Relaxed structures: V4AgTe8

Films of V4AgTe8 with (001) faces were cut to different thicknesses. Each has the bulk's composition, and bare surfaces. Indices refer to the conventional cell of the ordered crystal (F-43m). The in-plane lattice was held at the bulk's, and all atoms relaxed.

V4AgTe8 (F-43m), spin-polarized, relaxed in PBEsol:
{"group": "F-43m", "cell": {"a": 10.887}, "sites": [["Ag", "4a", 0, 0, 0], ["Te", "16e", 0.1326, 0.1326, 0.6326], ["Te", "16e", 0.1403, 0.1403, 0.1403], ["V", "16e", 0.1072, 0.1072, 0.3927]]}

The (001) surface of V4AgTe8 (F-43m), 5.4 Å film, spin-polarized, relaxed in r2SCAN:
13
Lattice="7.8824 0 0 0 7.8824 0 0 0 16.0583" pbc="T T F"
Te 1.887 0 6.395
Te 5.995 0 6.395
Te 1.632 3.941 6.393
Te 6.25 3.941 6.393
V 0 1.855 7.061
V 0 6.028 7.061
Ag 3.941 3.941 8.029
V 1.855 0 8.997
V 6.028 0 8.997
Te 3.941 1.632 9.665
Te 0 1.887 9.663
Te 0 5.995 9.663
Te 3.941 6.25 9.665

The (001) surface of V4AgTe8 (F-43m), 5.4 Å film, spin-polarized, relaxed in PBEsol:
13
Lattice="7.6985 0 0 0 7.6985 0 0 0 16.0583" pbc="T T F"
Te 1.917 0 6.31
Te 5.782 0 6.31
Te 1.506 3.849 6.609
Te 6.193 3.849 6.609
V 0 1.595 7.192
V 0 6.104 7.192
Ag 3.849 3.849 8.029
V 1.595 0 8.866
V 6.104 0 8.866
Te 3.849 1.506 9.449
Te 3.849 6.193 9.449
Te 0 1.917 9.748
Te 0 5.782 9.748

The (001) surface of V4AgTe8 (F-43m), 10.9 Å film, spin-polarized, relaxed in r2SCAN:
26
Lattice="7.8824 0 0 0 7.8824 0 0 0 21.5017" pbc="T T F"
Te 1.569 3.941 6.204
Te 6.313 3.941 6.204
Te 1.971 0 6.514
Te 5.912 0 6.514
V 0 1.762 6.951
V 0 6.121 6.951
Ag 3.941 3.941 7.719
V 1.762 0 9.209
V 6.121 0 9.209
Te 3.941 1.773 9.484
Te 0 2.011 9.514
Te 0 5.871 9.514
Te 3.941 6.109 9.484
Te 2.168 0 12.018
Te 5.714 0 12.018
Te 1.93 3.941 11.988
Te 5.952 3.941 11.988
V 3.941 2.18 12.292
V 3.941 5.703 12.292
Ag 0 0 13.782
V 2.179 3.941 14.551
V 5.703 3.941 14.551
Te 3.941 1.97 14.988
Te 3.941 5.912 14.988
Te 0 2.372 15.298
Te 0 5.511 15.298

The (001) surface of V4AgTe8 (F-43m), 10.9 Å film, spin-polarized, relaxed in PBEsol:
26
Lattice="7.6985 0 0 0 7.6985 0 0 0 21.5017" pbc="T T F"
Te 1.54 3.849 6.321
Te 6.159 3.849 6.321
Te 1.984 0 6.579
Te 5.714 0 6.579
V 0 1.68 7.039
V 0 6.018 7.039
Ag 3.849 3.849 7.779
V 1.689 0 9.225
V 6.009 0 9.225
Te 3.849 1.731 9.525
Te 3.849 5.967 9.525
Te 0 2.02 9.566
Te 0 5.678 9.566
Te 1.829 3.849 11.935
Te 5.869 3.849 11.935
Te 2.118 0 11.977
Te 5.58 0 11.977
V 3.849 2.16 12.277
V 3.849 5.538 12.277
Ag 0 0 13.723
V 2.169 3.849 14.463
V 5.53 3.849 14.463
Te 3.849 1.865 14.923
Te 3.849 5.834 14.923
Te 0 2.31 15.18
Te 0 5.389 15.18

The (001) surface of V4AgTe8 (F-43m), 16.3 Å film, spin-polarized, relaxed in r2SCAN:
39
Lattice="7.8824 0 0 0 7.8824 0 0 0 26.9451" pbc="T T F"
Te 1.567 3.941 6.145
Te 6.315 3.941 6.145
Te 1.971 0 6.443
Te 5.911 0 6.443
V 0 1.763 6.895
V 0 6.119 6.895
Ag 3.941 3.941 7.631
V 1.778 0 9.132
V 6.105 0 9.132
Te 3.941 1.794 9.417
Te 3.941 6.089 9.417
Te 0 2.006 9.462
Te 0 5.877 9.462
Te 2.22 0 11.912
Te 5.662 0 11.912
Te 1.899 3.941 12.049
Te 5.984 3.941 12.049
V 3.941 2.237 12.236
V 3.941 5.645 12.236
Ag 0 0 13.473
V 2.237 3.941 14.709
V 5.645 3.941 14.709
Te 3.941 1.899 14.896
Te 3.941 5.984 14.896
Te 0 2.22 15.033
Te 0 5.662 15.033
Te 2.006 0 17.483
Te 5.877 0 17.483
Te 1.794 3.941 17.529
Te 6.089 3.941 17.529
V 0 1.778 17.813
V 0 6.105 17.813
Ag 3.941 3.941 19.314
V 1.763 0 20.05
V 6.119 0 20.05
Te 0 1.971 20.502
Te 0 5.911 20.502
Te 3.941 1.567 20.8
Te 3.941 6.315 20.8

The (001) surface of V4AgTe8 (F-43m), 16.3 Å film, spin-polarized, relaxed in PBEsol:
39
Lattice="7.6985 0 0 0 7.6985 0 0 0 26.9451" pbc="T T F"
Te 1.535 3.849 6.319
Te 6.163 3.849 6.319
Te 1.982 0 6.581
Te 5.716 0 6.581
V 0 1.684 7.053
V 0 6.015 7.053
Ag 3.849 3.849 7.757
V 1.7 0 9.223
V 5.998 0 9.223
Te 3.849 1.756 9.521
Te 3.849 5.942 9.521
Te 0 2.017 9.585
Te 0 5.682 9.585
Te 2.18 0 11.946
Te 5.518 0 11.946
Te 1.801 3.849 12.051
Te 5.897 3.849 12.051
V 3.849 2.214 12.288
V 3.849 5.484 12.288
Ag 0 0 13.473
V 2.214 3.849 14.657
V 5.484 3.849 14.657
Te 3.849 1.801 14.894
Te 3.849 5.897 14.894
Te 0 2.18 14.999
Te 0 5.518 14.999
Te 2.017 0 17.36
Te 5.682 0 17.36
Te 1.756 3.849 17.425
Te 5.942 3.849 17.425
V 0 1.7 17.722
V 0 5.998 17.722
Ag 3.849 3.849 19.188
V 1.684 0 19.892
V 6.015 0 19.892
Te 0 1.982 20.364
Te 0 5.716 20.364
Te 3.849 1.535 20.626
Te 3.849 6.163 20.626
